Relaxed structures: ZnPbF6

A uniaxial stress strained ZnPbF6 along [1-100]. Positive strain is tensile. The atoms and the rest of the lattice relaxed, so that the only stress is the imposed one.

ZnPbF6 (R-3), relaxed in SOGGA (VASP):
{"group": "R-3", "cell": {"a": 5.219, "c": 14.299}, "sites": [["F", "18f", 0.0076, 0.3647, 0.2486], ["Pb", "3a", 0, 0, 0], ["Zn", "3b", 0, 0, 0.5]]}

ZnPbF6 (R-3), relaxed in PBE0+SOC (our DFT code):
{"group": "R-3", "cell": {"a": 5.423, "c": 14.184}, "sites": [["F", "18f", 0.0032, 0.609, 0.2494], ["Pb", "3a", 0, 0, 0], ["Zn", "3b", 0, 0, 0.5]]}

ZnPbF6 (R-3), relaxed in AM05 (SIESTA):
{"group": "R-3", "cell": {"a": 5.181, "c": 14.49}, "sites": [["F", "18f", 0.0083, 0.3239, 0.5817], ["Pb", "3a", 0, 0, 0], ["Zn", "3b", 0, 0, 0.5]]}

ZnPbF6 (R-3), +1% uniaxial strain along [1-100], relaxed in HSE06 (our DFT code):
{"group": "P-1", "cell": {"a": 5.448, "b": 5.478, "c": 5.664, "alpha": 90.08, "beta": 118.72, "gamma": 119.81}, "sites": [["F", "2i", 0.1016, 0.354, 0.2514], ["F", "2i", 0.1026, 0.252, 0.7479], ["F", "2i", 0.4948, 0.8497, 0.7476], ["Pb", "1a", 0, 0, 0], ["Zn", "1g", 0, 0.5, 0.5]]}

ZnPbF6 (R-3), +1% uniaxial strain along [1-100], relaxed in PBEsol (our DFT code):
{"group": "P-1", "cell": {"a": 5.287, "b": 5.318, "c": 5.625, "alpha": 90.08, "beta": 118.0, "gamma": 119.8}, "sites": [["F", "2i", 0.1276, 0.3831, 0.254], ["F", "2i", 0.1292, 0.2555, 0.7453], ["F", "2i", 0.4885, 0.8727, 0.7451], ["Pb", "1a", 0, 0, 0], ["Zn", "1g", 0, 0.5, 0.5]]}

ZnPbF6 (R-3), +1% uniaxial strain along [1-100], relaxed in r2SCAN (our DFT code):
{"group": "P-1", "cell": {"a": 5.179, "b": 5.212, "c": 5.615, "alpha": 62.67, "beta": 62.57, "gamma": 60.21}, "sites": [["F", "2i", 0.1156, 0.7444, 0.7462], ["F", "2i", 0.2553, 0.607, 0.2531], ["F", "2i", 0.3942, 0.1166, 0.7461], ["Pb", "1a", 0, 0, 0], ["Zn", "1h", 0.5, 0.5, 0.5]]}

ZnPbF6 (R-3), +1% uniaxial strain along [1-100], relaxed in PBE0+SOC (our DFT code):
{"group": "P-1", "cell": {"a": 5.439, "b": 5.467, "c": 5.66, "alpha": 61.39, "beta": 61.31, "gamma": 60.17}, "sites": [["F", "2i", 0.1485, 0.748, 0.748], ["F", "2i", 0.2523, 0.6451, 0.2514], ["F", "2i", 0.3558, 0.1493, 0.7478], ["Pb", "1a", 0, 0, 0], ["Zn", "1h", 0.5, 0.5, 0.5]]}

ZnPbF6 (R-3), +2% uniaxial strain along [1-100], relaxed in HSE06 (our DFT code):
{"group": "P-1", "cell": {"a": 5.464, "b": 5.522, "c": 5.654, "alpha": 90.14, "beta": 118.85, "gamma": 119.64}, "sites": [["F", "2i", 0.0972, 0.3493, 0.251], ["F", "2i", 0.0979, 0.2512, 0.7475], ["F", "2i", 0.4942, 0.8451, 0.7473], ["Pb", "1a", 0, 0, 0], ["Zn", "1g", 0, 0.5, 0.5]]}

ZnPbF6 (R-3), +2% uniaxial strain along [1-100], relaxed in PBEsol (our DFT code):
{"group": "P-1", "cell": {"a": 5.3, "b": 5.361, "c": 5.612, "alpha": 90.15, "beta": 118.12, "gamma": 119.62}, "sites": [["F", "2i", 0.1242, 0.3792, 0.2536], ["F", "2i", 0.1257, 0.2549, 0.745], ["F", "2i", 0.4876, 0.8688, 0.7446], ["Pb", "1a", 0, 0, 0], ["Zn", "1g", 0, 0.5, 0.5]]}

ZnPbF6 (R-3), +2% uniaxial strain along [1-100], relaxed in r2SCAN (our DFT code):
{"group": "P-1", "cell": {"a": 5.188, "b": 5.253, "c": 5.6, "alpha": 90.16, "beta": 117.53, "gamma": 119.59}, "sites": [["F", "2i", 0.1348, 0.3894, 0.2527], ["F", "2i", 0.137, 0.255, 0.7459], ["F", "2i", 0.488, 0.8799, 0.7455], ["Pb", "1a", 0, 0, 0], ["Zn", "1g", 0, 0.5, 0.5]]}

ZnPbF6 (R-3), +3% uniaxial strain along [1-100], relaxed in HSE06 (our DFT code):
{"group": "P-1", "cell": {"a": 5.479, "b": 5.567, "c": 5.644, "alpha": 90.23, "beta": 118.96, "gamma": 119.46}, "sites": [["F", "2i", 0.0928, 0.2502, 0.7469], ["F", "2i", 0.0929, 0.3446, 0.2508], ["F", "2i", 0.4936, 0.8405, 0.7472], ["Pb", "1a", 0, 0, 0], ["Zn", "1g", 0, 0.5, 0.5]]}

ZnPbF6 (R-3), +3% uniaxial strain along [1-100], relaxed in PBEsol (our DFT code):
{"group": "P-1", "cell": {"a": 5.313, "b": 5.404, "c": 5.599, "alpha": 90.22, "beta": 118.24, "gamma": 119.44}, "sites": [["F", "2i", 0.1207, 0.3753, 0.2531], ["F", "2i", 0.1221, 0.2543, 0.7447], ["F", "2i", 0.4867, 0.8649, 0.7441], ["Pb", "1a", 0, 0, 0], ["Zn", "1g", 0, 0.5, 0.5]]}

ZnPbF6 (R-3), +3% uniaxial strain along [1-100], relaxed in r2SCAN (our DFT code):
{"group": "P-1", "cell": {"a": 5.199, "b": 5.295, "c": 5.585, "alpha": 90.24, "beta": 117.65, "gamma": 119.39}, "sites": [["F", "2i", 0.1317, 0.3858, 0.2522], ["F", "2i", 0.1339, 0.2545, 0.7456], ["F", "2i", 0.487, 0.8764, 0.745], ["Pb", "1a", 0, 0, 0], ["Zn", "1g", 0, 0.5, 0.5]]}

ZnPbF6 (R-3), +3% uniaxial strain along [1-100], relaxed in SOGGA (VASP):
{"group": "P-1", "cell": {"a": 5.249, "b": 5.344, "c": 5.594, "alpha": 90.22, "beta": 117.9, "gamma": 119.41}, "sites": [["F", "2i", 0.129, 0.3834, 0.2527], ["F", "2i", 0.1309, 0.2545, 0.745], ["F", "2i", 0.4864, 0.8734, 0.7442], ["Pb", "1a", 0, 0, 0], ["Zn", "1g", 0, 0.5, 0.5]]}

ZnPbF6 (R-3), +3% uniaxial strain along [1-100], relaxed in PBE0+SOC (our DFT code):
{"group": "P-1", "cell": {"a": 5.472, "b": 5.557, "c": 5.64, "alpha": 90.23, "beta": 118.94, "gamma": 119.49}, "sites": [["F", "2i", 0.0938, 0.2504, 0.7471], ["F", "2i", 0.0939, 0.3455, 0.2509], ["F", "2i", 0.4937, 0.8415, 0.7473], ["Pb", "1a", 0, 0, 0], ["Zn", "1g", 0, 0.5, 0.5]]}

ZnPbF6 (R-3), +3% uniaxial strain along [1-100], relaxed in AM05 (SIESTA):
{"group": "P-1", "cell": {"a": 5.175, "b": 5.291, "c": 5.619, "alpha": 63.04, "beta": 62.68, "gamma": 60.74}, "sites": [["F", "2i", 0.1064, 0.7434, 0.7445], ["F", "2i", 0.254, 0.598, 0.254], ["F", "2i", 0.4074, 0.1101, 0.7429], ["Pb", "1a", 0, 0, 0], ["Zn", "1h", 0.5, 0.5, 0.5]]}

ZnPbF6 (R-3), +3% uniaxial strain along [1-100], other dimensions held, relaxed in HSE06 (our DFT code):
{"group": "P-1", "cell": {"a": 5.434, "b": 5.556, "c": 5.689, "alpha": 61.24, "beta": 61.48, "gamma": 60.73}, "sites": [["F", "2i", 0.161, 0.7497, 0.7489], ["F", "2i", 0.2458, 0.6533, 0.2569], ["F", "2i", 0.3505, 0.1574, 0.7529], ["Pb", "1a", 0, 0, 0], ["Zn", "1h", 0.5, 0.5, 0.5]]}

ZnPbF6 (R-3), +3% uniaxial strain along [1-100], other dimensions held, relaxed in PBEsol (our DFT code):
{"group": "P-1", "cell": {"a": 5.276, "b": 5.395, "c": 5.652, "alpha": 61.95, "beta": 62.18, "gamma": 60.73}, "sites": [["F", "2i", 0.1358, 0.7457, 0.7465], ["F", "2i", 0.2506, 0.6239, 0.2573], ["F", "2i", 0.3803, 0.1343, 0.7476], ["Pb", "1a", 0, 0, 0], ["Zn", "1h", 0.5, 0.5, 0.5]]}

ZnPbF6 (R-3), +3% uniaxial strain along [1-100], other dimensions held, relaxed in r2SCAN (our DFT code):
{"group": "P-1", "cell": {"a": 5.172, "b": 5.288, "c": 5.643, "alpha": 62.5, "beta": 62.73, "gamma": 60.73}, "sites": [["F", "2i", 0.1246, 0.7455, 0.7473], ["F", "2i", 0.2508, 0.6141, 0.2556], ["F", "2i", 0.3904, 0.1235, 0.7479], ["Pb", "1a", 0, 0, 0], ["Zn", "1h", 0.5, 0.5, 0.5]]}

ZnPbF6 (R-3), +3% uniaxial strain along [1-100], other dimensions held, relaxed in PBE0+SOC (our DFT code):
{"group": "P-1", "cell": {"a": 5.423, "b": 5.545, "c": 5.684, "alpha": 61.27, "beta": 61.51, "gamma": 60.73}, "sites": [["F", "2i", 0.1599, 0.7495, 0.7491], ["F", "2i", 0.2457, 0.6524, 0.2569], ["F", "2i", 0.3515, 0.1563, 0.7527], ["Pb", "1a", 0, 0, 0], ["Zn", "1h", 0.5, 0.5, 0.5]]}
